Ti2W2CN3 (Pmm2)

Ti2W2CN3 was built from V2W2CN3 (Pmm2; itself made from WN by substitution) by replacing V by Ti.

We optimised the atoms and lattice with plane-wave r2SCAN, keeping the symmetry. For comparison we relaxed it with the hybrid HSE06 and PBEsol.

Computing times, on virtual CPUs of a shared Intel Xeon server
Method | k-points | One run
r2SCAN | 12×13×4 | 4.7 min on 2 CPUs
PBEsol | 12×13×4 | 2.2 min on 1 CPU
r2SCAN+SOC | 12×13×4 | 3.3 min on 4 CPUs
HSE03 | 10×11×3 | 2.4 min on 4 CPUs
HSE06 | 10×11×3 | 2.1 min on 4 CPUs
One run is the wall time to compute the 8-atom cell from scratch, at fixed geometry with those k-points, plus any analysis of its bands, orbitals and charges, which differs between methods.

The formation energy's elemental references include diamond-cubic C. The resistivity is only the part that phonons cause in a perfect, ordered crystal, by the Boltzmann equation with harmonic phonons and no thermal expansion. In tests, half of 74 compounds measured 1.1 to 2 times r2SCAN's value, or 1.2 to 2.1 times PBEsol's, in part from their defects. A quarter measured more, carbides often several times as much, and a few about a third less than was computed. Spin-orbit coupling is left out, and can matter with W: in tests with Ta, W, Re, Ir and Pt, leaving it out put the resistivity 4 to 36% low. The mean over directions is the inverse of the mean conductivity, and is near a polycrystal's value. HSE06 tends to make a metal's bands too wide and its moments too large, so a GGA is often nearer to measurement.

Property | r2SCAN | HSE06 | PBEsol
Formation energy (eV/atom) | −0.734 | −0.650 | −0.758
Volume per atom (Å³) | 10.12 | 9.97 | 9.96
Resistivity from phonons at 300 K (mean over directions), in μΩ cm | 87.1 | n/a | 78.0
Bulk modulus (GPa) | n/a | n/a | 326

It has no band gap in r2SCAN. It has none in HSE03 or HSE06 either.

At 0 K, r2SCAN finds no imaginary vibration in a supercell of 400 atoms.

The crystal is orthorhombic (Pmm2). Its primitive cell in extended XYZ format, in Å:
8
Lattice="2.8917 0 0 0 2.7842 0 0 0 10.0604" pbc="T T T"
C 0 0 4.143
N 0 0 9.266
N 1.446 0 6.74
N 1.446 0 1.585
Ti 1.446 1.392 5.037
Ti 0 1.392 2.507
W 1.446 1.392 0.02
W 0 1.392 7.59